Relaxed structures: Sn2Si4C5Ge

A uniaxial stress strained Sn2Si4C5Ge along [100]. Positive strain is tensile. Indices refer to the conventional cell of the ordered crystal (Pm). The atoms and the rest of the lattice relaxed, so that the only stress is the imposed one.

Sn2Si4C5Ge (Pm), -1% uniaxial strain along [100], relaxed in PBE (VASP):
{"group": "Pm", "cell": {"a": 5.848, "b": 3.335, "c": 8.48, "beta": 91.34}, "sites": [["C", "1a", 0.0239, 0, 0.0084], ["C", "1a", 0.3097, 0, 0.7012], ["C", "1a", 0.6729, 0, 0.2911], ["C", "1b", 0.4745, 0.5, 0.0013], ["C", "1b", 0.8498, 0.5, 0.6605], ["Ge", "1b", 0.1867, 0.5, 0.3523], ["Si", "1a", 0.3268, 0, 0.9287], ["Si", "1a", 0.9779, 0, 0.2271], ["Si", "1b", 0.1651, 0.5, 0.6273], ["Si", "1b", 0.5299, 0.5, 0.2232], ["Sn", "1a", 0.6557, 0, 0.5652], ["Sn", "1b", 0.8273, 0.5, 0.9138]]}

Sn2Si4C5Ge (Pm), -0.5% uniaxial strain along [100], relaxed in PBE (VASP):
{"group": "Pm", "cell": {"a": 5.877, "b": 3.331, "c": 8.474, "beta": 91.22}, "sites": [["C", "1a", 0.0241, 0, 0.0084], ["C", "1a", 0.3094, 0, 0.7011], ["C", "1a", 0.673, 0, 0.2912], ["C", "1b", 0.4746, 0.5, 0.0012], ["C", "1b", 0.8504, 0.5, 0.6605], ["Ge", "1b", 0.1866, 0.5, 0.3518], ["Si", "1a", 0.3266, 0, 0.9287], ["Si", "1a", 0.9773, 0, 0.2273], ["Si", "1b", 0.1648, 0.5, 0.6271], ["Si", "1b", 0.5298, 0.5, 0.2233], ["Sn", "1a", 0.656, 0, 0.5656], ["Sn", "1b", 0.8273, 0.5, 0.914]]}

Sn2Si4C5Ge (Pm), +0.5% uniaxial strain along [100], relaxed in PBE (VASP):
{"group": "Pm", "cell": {"a": 5.936, "b": 3.324, "c": 8.461, "beta": 90.97}, "sites": [["C", "1a", 0.0244, 0, 0.0083], ["C", "1a", 0.3087, 0, 0.7008], ["C", "1a", 0.6734, 0, 0.2912], ["C", "1b", 0.4749, 0.5, 0.0011], ["C", "1b", 0.8515, 0.5, 0.6604], ["Ge", "1b", 0.1865, 0.5, 0.3509], ["Si", "1a", 0.3262, 0, 0.9287], ["Si", "1a", 0.9763, 0, 0.2276], ["Si", "1b", 0.1643, 0.5, 0.6267], ["Si", "1b", 0.5298, 0.5, 0.2235], ["Sn", "1a", 0.6566, 0, 0.5663], ["Sn", "1b", 0.8274, 0.5, 0.9144]]}

Sn2Si4C5Ge (Pm), +1% uniaxial strain along [100], relaxed in PBE (VASP):
{"group": "Pm", "cell": {"a": 5.965, "b": 3.321, "c": 8.455, "beta": 90.86}, "sites": [["C", "1a", 0.0246, 0, 0.0083], ["C", "1a", 0.3084, 0, 0.7007], ["C", "1a", 0.6735, 0, 0.2912], ["C", "1b", 0.475, 0.5, 0.001], ["C", "1b", 0.8521, 0.5, 0.6604], ["Ge", "1b", 0.1864, 0.5, 0.3505], ["Si", "1a", 0.326, 0, 0.9287], ["Si", "1a", 0.9758, 0, 0.2277], ["Si", "1b", 0.1641, 0.5, 0.6265], ["Si", "1b", 0.5298, 0.5, 0.2236], ["Sn", "1a", 0.6569, 0, 0.5666], ["Sn", "1b", 0.8275, 0.5, 0.9147]]}

Sn2Si4C5Ge (Pm), +1% uniaxial strain along [100], other dimensions held, relaxed in PBE (VASP):
{"group": "Pm", "cell": {"a": 5.966, "b": 3.327, "c": 8.468, "beta": 91.12}, "sites": [["C", "1a", 0.0245, 0, 0.0084], ["C", "1a", 0.3078, 0, 0.7009], ["C", "1a", 0.6742, 0, 0.291], ["C", "1b", 0.4748, 0.5, 0.001], ["C", "1b", 0.8518, 0.5, 0.6604], ["Ge", "1b", 0.1872, 0.5, 0.3506], ["Si", "1a", 0.3257, 0, 0.9288], ["Si", "1a", 0.9763, 0, 0.2277], ["Si", "1b", 0.1637, 0.5, 0.6266], ["Si", "1b", 0.5302, 0.5, 0.2236], ["Sn", "1a", 0.6566, 0, 0.5665], ["Sn", "1b", 0.8271, 0.5, 0.9145]]}
